Relaxed structures: Cu4Si

Films of Cu4Si with (110) faces were cut to different thicknesses. Each has the bulk's composition, and bare surfaces. The in-plane lattice was held at the bulk's, and all atoms relaxed.

Cu4Si (I4/m), relaxed in PBEsol (GPAW):
{"group": "I4/m", "cell": {"a": 5.635, "c": 3.652}, "sites": [["Cu", "8h", 0.1073, 0.6985, 0.5], ["Si", "2a", 0, 0, 0]]}

Cu4Si (I4/m), relaxed in LDA (SIESTA):
{"group": "I4/m", "cell": {"a": 5.552, "c": 3.596}, "sites": [["Cu", "8h", 0.1061, 0.6979, 0.5], ["Si", "2a", 0, 0, 0]]}

The (110) surface of Cu4Si (I4/m), 4.0 Å film, relaxed in r2SCAN (VASP):
5
Lattice="3.6659 0 0 -1.833 3.976 0 0 0 16.2485" pbc="T T F"
Cu 0 0.667 6.765
Cu 1.833 2.261 7.272
Si 1.833 0 8.124
Cu 0 1.715 8.976
Cu 1.833 3.309 9.483

The (110) surface of Cu4Si (I4/m), 4.0 Å film, relaxed in PBEsol (GPAW):
5
Lattice="3.6522 0 0 -1.8261 3.9847 0 0 0 16.2485" pbc="T T F"
Cu 0 0.681 6.745
Cu 1.826 2.28 7.264
Si 1.826 0 8.124
Cu 0 1.705 8.985
Cu 1.826 3.304 9.504

The (110) surface of Cu4Si (I4/m), 4.0 Å film, relaxed in LDA (SIESTA):
5
Lattice="3.5956 0 0 -1.7978 3.9257 0 0 0 16.2485" pbc="T T F"
Cu 0 0.711 6.723
Cu 1.798 2.28 7.27
Si 1.798 0 8.124
Cu 0 1.645 8.979
Cu 1.798 3.215 9.525

The (110) surface of Cu4Si (I4/m), 7.9 Å film, relaxed in r2SCAN (VASP):
10
Lattice="3.6659 0 0 -1.833 3.976 0 0 0 20.222" pbc="T T F"
Cu 0 0.707 6.752
Cu 1.833 2.301 7.405
Si 0 3.886 8
Cu 0 1.669 8.951
Cu 1.833 3.23 9.814
Cu 1.833 0.746 10.408
Cu 0 2.307 11.271
Si 0 0.089 12.222
Cu 1.833 1.675 12.817
Cu 0 3.269 13.47

The (110) surface of Cu4Si (I4/m), 7.9 Å film, relaxed in PBEsol (GPAW):
10
Lattice="3.6522 0 0 -1.8261 3.9847 0 0 0 20.222" pbc="T T F"
Cu 0 0.709 6.735
Cu 1.826 2.305 7.382
Si 0 3.892 8.005
Cu 0 1.663 8.949
Cu 1.826 3.231 9.8
Cu 1.826 0.754 10.422
Cu 0 2.322 11.273
Si 0 0.092 12.217
Cu 1.826 1.68 12.84
Cu 0 3.276 13.487

The (110) surface of Cu4Si (I4/m), 7.9 Å film, relaxed in LDA (SIESTA):
10
Lattice="3.5956 0 0 -1.7978 3.9257 0 0 0 20.222" pbc="T T F"
Cu 0 0.747 6.751
Cu 1.798 2.307 7.421
Si 0 3.854 8.037
Cu 0 1.635 8.969
Cu 1.798 3.177 9.812
Cu 1.798 0.748 10.41
Cu 0 2.291 11.253
Si 0 0.072 12.185
Cu 1.798 1.619 12.801
Cu 0 3.178 13.471

The (110) surface of Cu4Si (I4/m), 11.9 Å film, relaxed in r2SCAN (VASP):
15
Lattice="3.6659 0 0 -1.833 3.976 0 0 0 24.1954" pbc="T T F"
Cu 0 0.689 6.768
Cu 1.833 2.27 7.405
Si 0 3.86 7.991
Cu 0 1.671 8.989
Cu 1.833 3.238 9.766
Cu 1.833 0.773 10.43
Cu 0 2.37 11.361
Si 0 0 12.098
Cu 1.833 1.606 12.834
Cu 0 3.203 13.766
Cu 0 0.738 14.429
Cu 1.833 2.305 15.206
Si 1.833 0.116 16.205
Cu 0 1.706 16.79
Cu 1.833 3.287 17.428

The (110) surface of Cu4Si (I4/m), 11.9 Å film, relaxed in PBEsol (GPAW):
15
Lattice="3.6522 0 0 -1.8261 3.9847 0 0 0 24.1954" pbc="T T F"
Cu 0 0.706 6.74
Cu 1.826 2.292 7.375
Si 0 3.883 7.99
Cu 0 1.677 8.975
Cu 1.826 3.245 9.753
Cu 1.826 0.783 10.429
Cu 0 2.379 11.352
Si 0 0 12.098
Cu 1.826 1.605 12.843
Cu 0 3.201 13.766
Cu 0 0.74 14.443
Cu 1.826 2.308 15.22
Si 1.826 0.101 16.206
Cu 0 1.692 16.821
Cu 1.826 3.279 17.456

The (110) surface of Cu4Si (I4/m), 11.9 Å film, relaxed in LDA (SIESTA):
15
Lattice="3.5956 0 0 -1.7978 3.9257 0 0 0 24.1954" pbc="T T F"
Cu 0 0.736 6.785
Cu 1.798 2.286 7.443
Si 0 3.841 8.057
Cu 0 1.639 9.023
Cu 1.798 3.185 9.791
Cu 1.798 0.774 10.454
Cu 0 2.34 11.356
Si 0 0 12.098
Cu 1.798 1.586 12.84
Cu 0 3.152 13.741
Cu 0 0.741 14.404
Cu 1.798 2.287 15.172
Si 1.798 0.085 16.139
Cu 0 1.639 16.753
Cu 1.798 3.19 17.41
